Monoclinic BaSrSn2S4 from first principles

BaSrSn2S4 was built from BaSrSn2Se4 (P2/m) by replacing Se by S.

How was it computed?
r2SCAN: meta-GGA DFT (our DFT code), gave the structure
G0W0@HSE06: many-body GW (VASP), at the r2SCAN geometry
PBEsol: plane-wave DFT (our DFT code), relaxed for itself

Computing times, on virtual CPUs of a shared AMD EPYC server
Method | k-points | One run
r2SCAN (our DFT code) | 4×6×4 | 55 s on 1 CPU
PBEsol (our DFT code) | 4×6×4 | 36 s on 1 CPU
OFR2 (VASP) | 4×6×4 | not given
DD-r2SCANH (VASP) | 2×4×2 | not given
HSE06 (VASP) | 2×4×2 | not given
G0W0@HSE06 (VASP) | 2×4×2 | not given
evGW0@r2SCAN (VASP) | 2×4×2 | not given
RPA@r2SCAN (VASP) | n/a | not given
One run is the wall time to compute the 8-atom cell from scratch, at fixed geometry with those k-points, plus any analysis of its bands, orbitals and charges, which differs between methods. One run of DD-r2SCANH (VASP) leaves out the run for its permittivity. Semilocal runs correct the energies, forces and stresses of HSE06 (VASP) for a coarse k-mesh, and a single run's time leaves them out. The RPA's time for a cell covers about twenty starts of its program, on the primitive cell and several k-meshes, which count as one run.

A machine-learned potential finds that this structure, once disturbed, distorts and gains at least 38 meV per atom. The G0W0@HSE06 gap is rough, as its basis and k-mesh aren't fully converged. The formation energy's elemental references include the S8 molecule.

Where are the atoms?
{"space_group": "P2/m (No. 10)", "abc_angstrom": [7.406, 4.285, 7.433], "angles": [90, 109.47, 90], "sites": [["S", "2m", 0.7421, 0, 0.2547], ["S", "2n", 0.2627, 0.5, 0.2621], ["Sr", "1f", 0, 0.5, 0.5], ["Sn", "1e", 0.5, 0.5, 0], ["Sn", "1g", 0.5, 0, 0.5], ["Ba", "1a", 0, 0, 0]]}

What does the calculation predict?
Property | r2SCAN | G0W0@HSE06 | PBEsol
Band gap (eV) | 1.40 | 2.03 | 1.03
Formation energy (eV/atom) | −1.380 | n/a | −1.269
Volume per atom (Å³) | 27.80 | n/a | 26.77
Bulk modulus (GPa) | n/a | n/a | 55
Harmonic-mean electron mass (m_e) | 0.299 | n/a | 0.263
Harmonic-mean hole mass (m_e) | 0.51 | n/a | n/a

In r2SCAN the valence edge is mainly S p and Sn s. The self-consistent evGW0@r2SCAN in the program VASP gives a band gap of 1.84 eV.

What is known of its stability?
At 0 K, r2SCAN finds it unstable, with imaginary vibration at the zone centre (down to 74i cm⁻¹). The RPA's numerical error is about 5 meV per atom in a crystal with a clear gap and 15 in one without, or at times three times that, so it doesn't resolve smaller differences. In RPA@r2SCAN (VASP), at the r2SCAN geometry, this crystal's formation energy from the elements is −1.432 eV/atom.